Relaxed structures: Te

Films of Te with (10-11) faces were cut to different thicknesses. Each has the bulk's composition, and bare surfaces. The in-plane lattice was held at the bulk's, and all atoms relaxed.

The (10-11) surface of Te (P3121), 8.4 Å film, relaxed in PBEsol (GPAW):
8
Lattice="4.2966 0 0 -2.1483 7.018 0 0 0 22.1937" pbc="T T F"
Te 2.806 1.327 6.67
Te 2.797 0.651 9.236
Te -1.32 5.472 9.447
Te 0.627 3.246 9.727
Te 0.627 2.951 12.466
Te 2.976 0.725 12.747
Te -1.499 5.546 12.958
Te -1.49 4.87 15.523

The (10-11) surface of Te (P3121), 11.6 Å film, relaxed in PBEsol (GPAW):
11
Lattice="4.2966 0 0 -2.1483 7.018 0 0 0 25.3593" pbc="T T F"
Te 2.773 1.133 6.618
Te 2.785 0.663 9.221
Te -1.279 5.444 9.512
Te 0.627 3.21 9.755
Te 0.641 2.8 12.567
Te 3.024 0.574 12.68
Te -1.507 5.367 12.792
Te 2.775 4.957 15.604
Te 0.869 2.723 15.847
Te 2.785 0.486 16.138
Te 2.773 0.016 18.741

The (10-11) surface of Te (P3121), 14.8 Å film, relaxed in PBEsol (GPAW):
14
Lattice="4.2966 0 0 -2.1483 7.018 0 0 0 28.5249" pbc="T T F"
Te 2.798 1.207 6.609
Te 2.776 0.644 9.193
Te -1.263 5.436 9.477
Te 0.62 3.218 9.741
Te 0.627 2.788 12.528
Te 3.037 0.534 12.684
Te -1.538 5.316 12.84
Te 2.759 4.821 15.685
Te 0.889 2.585 15.841
Te 2.775 0.331 15.996
Te 0.62 6.919 18.784
Te -1.263 4.701 19.048
Te 0.628 2.475 19.332
Te 0.65 1.912 21.916

The (10-11) surface of Te (P3121), 17.9 Å film, relaxed in PBEsol (GPAW):
17
Lattice="4.2966 0 0 -2.1483 7.018 0 0 0 31.6904" pbc="T T F"
Te 2.802 1.187 6.62
Te 2.793 0.624 9.208
Te -1.249 5.417 9.475
Te 0.634 3.192 9.727
Te 0.614 2.754 12.518
Te 3.04 0.514 12.676
Te -1.546 5.303 12.805
Te 2.747 4.804 15.647
Te 0.888 2.544 15.845
Te 2.747 0.285 16.043
Te 0.602 6.804 18.886
Te -1.256 4.574 19.015
Te 0.614 2.335 19.173
Te 0.634 1.897 21.964
Te 0.899 6.69 22.215
Te 2.793 4.465 22.483
Te 2.802 3.902 25.07
